Relaxed structures: C9H7P3

Biaxial strain was applied to C9H7P3 in the (001) plane. Positive strain is tensile. The atoms and the rest of the lattice relaxed, so that the only stress is the imposed one.

C9H7P3 (P-1), -1% biaxial strain in the (001) plane, relaxed in HSE06+D3 (VASP):
{"group": "P-1", "cell": {"a": 4.198, "b": 9.304, "c": 13.861, "alpha": 96.9, "beta": 90.47, "gamma": 100.13}, "sites": [["C", "2i", 0.0236, 0.7015, 0.2794], ["C", "2i", 0.0454, 0.4419, 0.2196], ["C", "2i", 0.1042, 0.5902, 0.2104], ["C", "2i", 0.1148, 0.6326, 0.7062], ["C", "2i", 0.2056, 0.5769, 0.6156], ["C", "2i", 0.2539, 0.6385, 0.1261], ["C", "2i", 0.3717, 0.6843, 0.5603], ["C", "2i", 0.4166, 0.8252, 0.606], ["C", "2i", 0.4325, 0.9161, 0.8187], ["H", "2i", 0.1264, 0.3735, 0.159], ["H", "2i", 0.1436, 0.4619, 0.5871], ["H", "2i", 0.2822, 0.91, 0.8824], ["H", "2i", 0.3576, 0.1351, 0.1714], ["H", "2i", 0.4486, 0.6558, 0.4871], ["H", "2i", 0.4653, 0.0789, 0.425], ["H", "2i", 0.488, 0.9681, 0.1897], ["P", "2i", 0.058, 0.1721, 0.6476], ["P", "2i", 0.1878, 0.829, 0.7115], ["P", "2i", 0.418, 0.6893, 0.0339]]}

C9H7P3 (P-1), -1% biaxial strain in the (001) plane, relaxed in rVV10 (our DFT code):
{"group": "P-1", "cell": {"a": 3.955, "b": 9.215, "c": 13.608, "alpha": 96.47, "beta": 92.12, "gamma": 98.68}, "sites": [["C", "2i", 0.0151, 0.6974, 0.278], ["C", "2i", 0.0446, 0.4345, 0.2162], ["C", "2i", 0.0999, 0.5862, 0.2072], ["C", "2i", 0.1201, 0.6393, 0.7086], ["C", "2i", 0.2125, 0.5812, 0.6158], ["C", "2i", 0.247, 0.6368, 0.1215], ["C", "2i", 0.3861, 0.6872, 0.559], ["C", "2i", 0.4398, 0.8308, 0.6051], ["C", "2i", 0.4574, 0.9285, 0.8243], ["H", "2i", 0.1298, 0.3657, 0.1541], ["H", "2i", 0.1428, 0.4653, 0.5871], ["H", "2i", 0.2911, 0.9355, 0.8869], ["H", "2i", 0.3343, 0.1319, 0.1582], ["H", "2i", 0.4366, 0.9586, 0.1887], ["H", "2i", 0.4414, 0.0735, 0.4281], ["H", "2i", 0.462, 0.6571, 0.4842], ["P", "2i", 0.0668, 0.1733, 0.6456], ["P", "2i", 0.1967, 0.8395, 0.7122], ["P", "2i", 0.4062, 0.6915, 0.0259]]}

C9H7P3 (P-1), -1% biaxial strain in the (001) plane, relaxed in r2SCAN+D3(BJ) (our DFT code):
{"group": "P-1", "cell": {"a": 3.949, "b": 9.184, "c": 13.726, "alpha": 96.31, "beta": 91.67, "gamma": 98.14}, "sites": [["C", "2i", 0.0142, 0.6989, 0.2786], ["C", "2i", 0.0448, 0.4366, 0.2177], ["C", "2i", 0.0979, 0.5875, 0.2086], ["C", "2i", 0.1163, 0.6365, 0.7073], ["C", "2i", 0.205, 0.5781, 0.6151], ["C", "2i", 0.2416, 0.6375, 0.1233], ["C", "2i", 0.3776, 0.6831, 0.5587], ["C", "2i", 0.4325, 0.8261, 0.6043], ["C", "2i", 0.4438, 0.9256, 0.8196], ["H", "2i", 0.1278, 0.3681, 0.156], ["H", "2i", 0.1323, 0.4632, 0.587], ["H", "2i", 0.2753, 0.9366, 0.8806], ["H", "2i", 0.3513, 0.1349, 0.161], ["H", "2i", 0.4473, 0.0793, 0.4285], ["H", "2i", 0.4484, 0.9636, 0.1955], ["H", "2i", 0.4514, 0.6532, 0.4846], ["P", "2i", 0.0663, 0.1723, 0.6463], ["P", "2i", 0.1942, 0.8346, 0.7102], ["P", "2i", 0.3959, 0.6916, 0.0286]]}

C9H7P3 (P-1), +1% biaxial strain in the (001) plane, relaxed in HSE06+D3 (VASP):
{"group": "P-1", "cell": {"a": 4.282, "b": 9.492, "c": 13.685, "alpha": 97.56, "beta": 91.02, "gamma": 100.11}, "sites": [["C", "2i", 0.02, 0.6979, 0.281], ["C", "2i", 0.0386, 0.4418, 0.219], ["C", "2i", 0.0993, 0.5875, 0.2114], ["C", "2i", 0.1212, 0.6319, 0.7075], ["C", "2i", 0.2118, 0.577, 0.6159], ["C", "2i", 0.2519, 0.635, 0.1277], ["C", "2i", 0.3723, 0.6824, 0.5605], ["C", "2i", 0.4122, 0.8211, 0.6073], ["C", "2i", 0.436, 0.9125, 0.8222], ["H", "2i", 0.1194, 0.3748, 0.1575], ["H", "2i", 0.1534, 0.4638, 0.5864], ["H", "2i", 0.2949, 0.9058, 0.8875], ["H", "2i", 0.354, 0.1357, 0.1695], ["H", "2i", 0.4487, 0.654, 0.4866], ["H", "2i", 0.4734, 0.0847, 0.4233], ["H", "2i", 0.4917, 0.9736, 0.1859], ["P", "2i", 0.0585, 0.1751, 0.6468], ["P", "2i", 0.189, 0.8249, 0.7139], ["P", "2i", 0.4203, 0.6854, 0.0363]]}

C9H7P3 (P-1), +1% biaxial strain in the (001) plane, relaxed in rVV10 (our DFT code):
{"group": "P-1", "cell": {"a": 4.034, "b": 9.401, "c": 13.393, "alpha": 97.43, "beta": 92.51, "gamma": 98.66}, "sites": [["C", "2i", 0.0118, 0.6946, 0.28], ["C", "2i", 0.0404, 0.4347, 0.2154], ["C", "2i", 0.097, 0.5838, 0.2084], ["C", "2i", 0.1248, 0.6387, 0.7103], ["C", "2i", 0.2194, 0.5818, 0.616], ["C", "2i", 0.2483, 0.6334, 0.1231], ["C", "2i", 0.3873, 0.6864, 0.5596], ["C", "2i", 0.4338, 0.8278, 0.6075], ["C", "2i", 0.4566, 0.9252, 0.83], ["H", "2i", 0.1276, 0.3675, 0.1522], ["H", "2i", 0.1551, 0.4675, 0.5858], ["H", "2i", 0.2994, 0.9293, 0.8948], ["H", "2i", 0.3319, 0.1312, 0.1548], ["H", "2i", 0.4488, 0.9628, 0.182], ["H", "2i", 0.4502, 0.078, 0.4247], ["H", "2i", 0.4643, 0.6568, 0.4837], ["P", "2i", 0.0682, 0.1742, 0.6448], ["P", "2i", 0.1946, 0.8357, 0.7159], ["P", "2i", 0.4143, 0.6872, 0.0283]]}

C9H7P3 (P-1), +1% biaxial strain in the (001) plane, relaxed in r2SCAN+D3(BJ) (our DFT code):
{"group": "P-1", "cell": {"a": 4.028, "b": 9.369, "c": 13.519, "alpha": 97.13, "beta": 92.35, "gamma": 98.13}, "sites": [["C", "2i", 0.0098, 0.695, 0.2797], ["C", "2i", 0.037, 0.4359, 0.2163], ["C", "2i", 0.0933, 0.5842, 0.2091], ["C", "2i", 0.1254, 0.6366, 0.7097], ["C", "2i", 0.2134, 0.5792, 0.616], ["C", "2i", 0.2423, 0.6332, 0.1245], ["C", "2i", 0.3802, 0.6826, 0.5599], ["C", "2i", 0.4309, 0.8233, 0.6072], ["C", "2i", 0.4524, 0.9228, 0.8256], ["H", "2i", 0.1211, 0.3688, 0.1536], ["H", "2i", 0.1437, 0.466, 0.5865], ["H", "2i", 0.2936, 0.9324, 0.8887], ["H", "2i", 0.3407, 0.1345, 0.1566], ["H", "2i", 0.4491, 0.9678, 0.1892], ["H", "2i", 0.4516, 0.0836, 0.4247], ["H", "2i", 0.4528, 0.6531, 0.4847], ["P", "2i", 0.0696, 0.175, 0.6462], ["P", "2i", 0.1993, 0.8315, 0.7145], ["P", "2i", 0.4044, 0.6863, 0.0308]]}

C9H7P3 (P-1), +2% biaxial strain in the (001) plane, relaxed in HSE06+D3 (VASP):
{"group": "P-1", "cell": {"a": 4.326, "b": 9.587, "c": 13.583, "alpha": 98.08, "beta": 91.28, "gamma": 100.12}, "sites": [["C", "2i", 0.0161, 0.6959, 0.2814], ["C", "2i", 0.036, 0.4415, 0.2184], ["C", "2i", 0.0962, 0.5859, 0.2115], ["C", "2i", 0.1229, 0.6315, 0.7083], ["C", "2i", 0.2142, 0.5766, 0.616], ["C", "2i", 0.2498, 0.6328, 0.1279], ["C", "2i", 0.3714, 0.6809, 0.5606], ["C", "2i", 0.4079, 0.8187, 0.6079], ["C", "2i", 0.4344, 0.9115, 0.8242], ["H", "2i", 0.1175, 0.375, 0.1565], ["H", "2i", 0.1587, 0.464, 0.5863], ["H", "2i", 0.2958, 0.908, 0.8903], ["H", "2i", 0.3598, 0.1374, 0.1669], ["H", "2i", 0.4478, 0.6523, 0.4862], ["H", "2i", 0.4799, 0.088, 0.4225], ["H", "2i", 0.4908, 0.9764, 0.1849], ["P", "2i", 0.0619, 0.1769, 0.6464], ["P", "2i", 0.1867, 0.8229, 0.7151], ["P", "2i", 0.4197, 0.6826, 0.0368]]}

C9H7P3 (P-1), +2% biaxial strain in the (001) plane, relaxed in rVV10 (our DFT code):
{"group": "P-1", "cell": {"a": 4.076, "b": 9.495, "c": 13.294, "alpha": 98.02, "beta": 92.6, "gamma": 98.66}, "sites": [["C", "2i", 0.0099, 0.6938, 0.2813], ["C", "2i", 0.0395, 0.4354, 0.2151], ["C", "2i", 0.0956, 0.5833, 0.2092], ["C", "2i", 0.1252, 0.6378, 0.711], ["C", "2i", 0.2217, 0.5814, 0.616], ["C", "2i", 0.2482, 0.6323, 0.124], ["C", "2i", 0.3862, 0.6854, 0.5599], ["C", "2i", 0.428, 0.8257, 0.6086], ["C", "2i", 0.4509, 0.9238, 0.8327], ["H", "2i", 0.1278, 0.369, 0.1513], ["H", "2i", 0.161, 0.4677, 0.5852], ["H", "2i", 0.2984, 0.9255, 0.8987], ["H", "2i", 0.3343, 0.1294, 0.1536], ["H", "2i", 0.4579, 0.0807, 0.4231], ["H", "2i", 0.4635, 0.9644, 0.1785], ["H", "2i", 0.4646, 0.6559, 0.4835], ["P", "2i", 0.0698, 0.1746, 0.6437], ["P", "2i", 0.1901, 0.8333, 0.7176], ["P", "2i", 0.4167, 0.6855, 0.0295]]}

C9H7P3 (P-1), +2% biaxial strain in the (001) plane, relaxed in r2SCAN+D3(BJ) (our DFT code):
{"group": "P-1", "cell": {"a": 4.07, "b": 9.462, "c": 13.456, "alpha": 97.62, "beta": 92.39, "gamma": 98.13}, "sites": [["C", "2i", 0.0076, 0.6941, 0.2808], ["C", "2i", 0.0367, 0.4368, 0.2164], ["C", "2i", 0.0915, 0.5838, 0.2099], ["C", "2i", 0.1241, 0.6353, 0.7098], ["C", "2i", 0.2136, 0.5785, 0.6157], ["C", "2i", 0.2403, 0.6322, 0.1253], ["C", "2i", 0.3769, 0.6811, 0.5597], ["C", "2i", 0.4232, 0.8208, 0.6076], ["C", "2i", 0.4449, 0.9205, 0.827], ["H", "2i", 0.1216, 0.3704, 0.1533], ["H", "2i", 0.1474, 0.466, 0.5857], ["H", "2i", 0.2899, 0.9281, 0.891], ["H", "2i", 0.3461, 0.1344, 0.1564], ["H", "2i", 0.4502, 0.6518, 0.4842], ["H", "2i", 0.4615, 0.0867, 0.424], ["H", "2i", 0.4635, 0.9705, 0.1873], ["P", "2i", 0.0711, 0.1756, 0.6454], ["P", "2i", 0.1931, 0.8286, 0.7153], ["P", "2i", 0.4032, 0.6851, 0.0319]]}

C9H7P3 (P-1), +2% biaxial strain in the (001) plane, other dimensions held, relaxed in HSE06+D3 (VASP):
{"group": "P-1", "cell": {"a": 4.33, "b": 9.586, "c": 13.794, "alpha": 97.29, "beta": 91.21, "gamma": 100.11}, "sites": [["C", "2i", 0.0179, 0.6955, 0.2812], ["C", "2i", 0.0348, 0.4418, 0.2204], ["C", "2i", 0.0957, 0.5861, 0.2126], ["C", "2i", 0.1234, 0.6313, 0.7067], ["C", "2i", 0.2124, 0.5775, 0.6158], ["C", "2i", 0.2468, 0.633, 0.1294], ["C", "2i", 0.3712, 0.6822, 0.561], ["C", "2i", 0.4112, 0.8193, 0.6074], ["C", "2i", 0.4391, 0.9078, 0.8203], ["H", "2i", 0.1142, 0.3755, 0.1596], ["H", "2i", 0.1546, 0.4656, 0.5867], ["H", "2i", 0.3023, 0.899, 0.8854], ["H", "2i", 0.352, 0.1395, 0.1727], ["H", "2i", 0.4466, 0.6545, 0.4878], ["H", "2i", 0.4751, 0.0873, 0.4229], ["H", "2i", 0.4917, 0.979, 0.1867], ["P", "2i", 0.059, 0.1786, 0.6477], ["P", "2i", 0.1915, 0.8226, 0.7131], ["P", "2i", 0.4136, 0.6829, 0.0389]]}

C9H7P3 (P-1), +2% biaxial strain in the (001) plane, other dimensions held, relaxed in rVV10 (our DFT code):
{"group": "P-1", "cell": {"a": 4.08, "b": 9.494, "c": 13.501, "alpha": 97.06, "beta": 92.28, "gamma": 98.66}, "sites": [["C", "2i", 0.0147, 0.6955, 0.2799], ["C", "2i", 0.0412, 0.4381, 0.2164], ["C", "2i", 0.0974, 0.5857, 0.209], ["C", "2i", 0.121, 0.6352, 0.7095], ["C", "2i", 0.218, 0.5799, 0.6163], ["C", "2i", 0.2473, 0.6347, 0.1239], ["C", "2i", 0.3818, 0.6844, 0.5601], ["C", "2i", 0.4221, 0.8241, 0.6069], ["C", "2i", 0.44, 0.9201, 0.8269], ["H", "2i", 0.127, 0.372, 0.1536], ["H", "2i", 0.1592, 0.4666, 0.5869], ["H", "2i", 0.2862, 0.9196, 0.8918], ["H", "2i", 0.3436, 0.132, 0.1595], ["H", "2i", 0.4613, 0.6558, 0.4851], ["H", "2i", 0.4645, 0.082, 0.4252], ["H", "2i", 0.4778, 0.9678, 0.1844], ["P", "2i", 0.0622, 0.1746, 0.6457], ["P", "2i", 0.1835, 0.8303, 0.7143], ["P", "2i", 0.413, 0.6874, 0.0295]]}

C9H7P3 (P-1), +2% biaxial strain in the (001) plane, other dimensions held, relaxed in r2SCAN+D3(BJ) (our DFT code):
{"group": "P-1", "cell": {"a": 4.074, "b": 9.462, "c": 13.625, "alpha": 96.68, "beta": 92.0, "gamma": 98.13}, "sites": [["C", "2i", 0.0127, 0.6944, 0.2796], ["C", "2i", 0.0399, 0.438, 0.2177], ["C", "2i", 0.0949, 0.5847, 0.2099], ["C", "2i", 0.1201, 0.6345, 0.7084], ["C", "2i", 0.2117, 0.579, 0.6159], ["C", "2i", 0.2419, 0.6333, 0.1254], ["C", "2i", 0.3758, 0.6824, 0.56], ["C", "2i", 0.4205, 0.8213, 0.6065], ["C", "2i", 0.4347, 0.9175, 0.8226], ["H", "2i", 0.1239, 0.3719, 0.1557], ["H", "2i", 0.148, 0.4669, 0.587], ["H", "2i", 0.2774, 0.9229, 0.8856], ["H", "2i", 0.3558, 0.1372, 0.161], ["H", "2i", 0.4515, 0.6541, 0.4857], ["H", "2i", 0.4639, 0.0859, 0.4253], ["H", "2i", 0.475, 0.9728, 0.1914], ["P", "2i", 0.0645, 0.1766, 0.6476], ["P", "2i", 0.1878, 0.8274, 0.7127], ["P", "2i", 0.4022, 0.6861, 0.0319]]}
